Relaxed structures: HfO2

The crystal structure of HfO2 was changed from Pbca to rutile, anatase or Pca21. The composition was held, and the atoms and the lattice relaxed within each structure's symmetry.

HfO2 (Pbca), relaxed in PBEsol (VASP):
{"group": "Pbca", "cell": {"a": 5.135, "b": 5.249, "c": 10.067}, "sites": [["Hf", "8c", 0.042, 0.6565, 0.8615], ["O", "8c", 0.1694, 0.1667, 0.4669], ["O", "8c", 0.2477, 0.0894, 0.2237]]}
